Relaxed structures: Ca4LaSe5

Films of Ca4LaSe5 were cut with (001), (100) or (110) faces. Each has the bulk's composition, and bare surfaces. Indices refer to the conventional cell of the ordered crystal (I4/mmm). On the cubic axes of the simpler crystal in which Ca and La aren't told apart, (001) is of the type {100}, (100) is of the type {110} and (110) is of the type {100}. The in-plane lattice was held at the bulk's, and all atoms relaxed.

The (001) surface of Ca4LaSe5 (I4/mmm), 14.8 Å film, relaxed in r2SCAN:
10
Lattice="4.2237 0 0 0 4.2237 0 0 0 24.8666" pbc="T T F"
Se 0 0 6.387
Ca 2.112 2.112 6.508
Ca 0 0 9.368
Se 2.112 2.112 9.39
Se 0 0 12.433
La 2.112 2.112 12.433
Ca 0 0 15.498
Se 2.112 2.112 15.477
Ca 2.112 2.112 18.358
Se 0 0 18.48

The (001) surface of Ca4LaSe5 (I4/mmm), 14.8 Å film, relaxed in PBEsol:
10
Lattice="4.1748 0 0 0 4.1748 0 0 0 24.8666" pbc="T T F"
Se 0 0 6.463
Ca 2.087 2.087 6.584
Ca 0 0 9.414
Se 2.087 2.087 9.434
Se 0 0 12.433
La 2.087 2.087 12.433
Se 2.087 2.087 15.432
Ca 0 0 15.452
Ca 2.087 2.087 18.283
Se 0 0 18.404

The (100) surface of Ca4LaSe5 (I4/mmm), 8.3 Å film, relaxed in r2SCAN:
40
Lattice="4.2237 0 0 0 29.9068 0 0 0 19.2621" pbc="T T F"
Se 2.112 0 6.391
Se 2.112 11.893 6.4
Se 2.112 18.013 6.4
Se 2.112 5.98 6.455
La 2.112 14.953 6.505
Se 2.112 23.927 6.455
Ca 2.112 3.056 6.745
Ca 2.112 8.939 6.732
Ca 2.112 20.968 6.732
Ca 2.112 26.85 6.745
Ca 0 6.006 8.432
Ca 0 11.949 8.383
Ca 0 17.957 8.383
Ca 0 23.9 8.432
La 0 0 8.537
Se 0 3.052 8.632
Se 0 8.969 8.606
Se 0 14.953 8.566
Se 0 20.938 8.606
Se 0 26.854 8.632
Se 2.112 11.901 10.63
Se 2.112 18.006 10.63
Se 2.112 0 10.696
Se 2.112 5.985 10.656
La 2.112 14.953 10.725
Se 2.112 23.922 10.656
Ca 2.112 8.947 10.831
Ca 2.112 20.96 10.831
Ca 2.112 3.004 10.879
Ca 2.112 26.903 10.879
Ca 0 6.015 12.53
Ca 0 11.897 12.517
Ca 0 18.01 12.517
Ca 0 23.892 12.53
La 0 0 12.757
Se 0 8.973 12.807
Se 0 20.933 12.807
Se 0 3.06 12.862
Se 0 14.953 12.871
Se 0 26.847 12.862

The (100) surface of Ca4LaSe5 (I4/mmm), 8.3 Å film, relaxed in PBEsol:
40
Lattice="4.1748 0 0 0 29.5337 0 0 0 19.2621" pbc="T T F"
Se 2.087 0 6.42
Se 2.087 11.772 6.418
Se 2.087 17.762 6.418
Se 2.087 5.906 6.485
Se 2.087 23.627 6.485
La 2.087 14.767 6.577
Ca 2.087 3.01 6.778
Ca 2.087 8.83 6.757
Ca 2.087 20.704 6.757
Ca 2.087 26.524 6.778
Ca 0 11.811 8.409
Ca 0 17.723 8.409
La 0 0 8.55
Ca 0 5.932 8.452
Ca 0 23.602 8.452
Se 0 8.864 8.62
Se 0 14.767 8.591
Se 0 20.67 8.62
Se 0 3.014 8.655
Se 0 26.519 8.655
Se 2.087 5.903 10.642
Se 2.087 11.753 10.607
Se 2.087 17.781 10.607
Se 2.087 23.631 10.642
Se 2.087 0 10.671
La 2.087 14.767 10.712
Ca 2.087 8.835 10.81
Ca 2.087 20.699 10.81
Ca 2.087 2.956 10.853
Ca 2.087 26.577 10.853
Ca 0 5.937 12.505
Ca 0 11.757 12.484
Ca 0 17.777 12.484
Ca 0 23.597 12.505
La 0 0 12.686
Se 0 2.995 12.844
Se 0 8.86 12.777
Se 0 14.767 12.843
Se 0 20.673 12.777
Se 0 26.539 12.844

The (110) surface of Ca4LaSe5 (I4/mmm), 8.9 Å film, relaxed in r2SCAN:
30
Lattice="15.2487 0.0026 0 -1.1709 5.8574 0 0 0 18.904" pbc="T T F"
Se 0 0 6.298
Se 5.872 1.174 6.439
Se 11.682 2.335 6.429
Se 2.395 3.525 6.429
Se 8.206 4.686 6.439
Ca 2.984 0.597 6.583
Ca 8.769 1.753 6.581
La -0.585 2.929 6.57
Ca 5.309 4.107 6.581
Ca 11.094 5.263 6.583
La 0 0 9.452
Se 2.999 0.599 9.452
Ca 5.886 1.177 9.452
Se 8.794 1.758 9.452
Ca 11.721 2.343 9.452
Se -0.585 2.929 9.452
Ca 2.357 3.517 9.452
Se 5.284 4.102 9.452
Ca 8.192 4.683 9.452
Se 11.079 5.26 9.452
Ca 2.984 0.597 12.321
Ca 8.769 1.753 12.323
La -0.585 2.929 12.334
Ca 5.309 4.107 12.323
Ca 11.094 5.263 12.321
Se 5.872 1.174 12.465
Se 11.682 2.335 12.475
Se 2.395 3.525 12.475
Se 8.206 4.686 12.465
Se 0 0 12.606

The (110) surface of Ca4LaSe5 (I4/mmm), 8.9 Å film, relaxed in PBEsol:
30
Lattice="15.059 0 0 -1.1574 5.7895 0 0 0 18.904" pbc="T T F"
Se 0 0 6.343
Se 5.796 1.159 6.472
Se 11.543 2.308 6.46
Se 2.358 3.482 6.46
Se 8.106 4.631 6.472
Ca 2.94 0.588 6.617
Ca 8.66 1.731 6.613
La -0.579 2.895 6.602
Ca 5.241 4.058 6.613
Ca 10.962 5.202 6.617
La 0 0 9.452
Se 2.955 0.591 9.452
Ca 5.812 1.162 9.452
Se 8.688 1.737 9.452
Ca 11.576 2.314 9.452
Se -0.579 2.895 9.452
Ca 2.325 3.475 9.452
Se 5.213 4.053 9.452
Ca 8.089 4.628 9.452
Se 10.946 5.199 9.452
Ca 2.94 0.588 12.287
Ca 8.66 1.731 12.291
La -0.579 2.895 12.302
Ca 5.241 4.058 12.291
Ca 10.962 5.202 12.287
Se 5.796 1.159 12.432
Se 11.543 2.308 12.444
Se 2.358 3.482 12.444
Se 8.106 4.631 12.432
Se 0 0 12.561
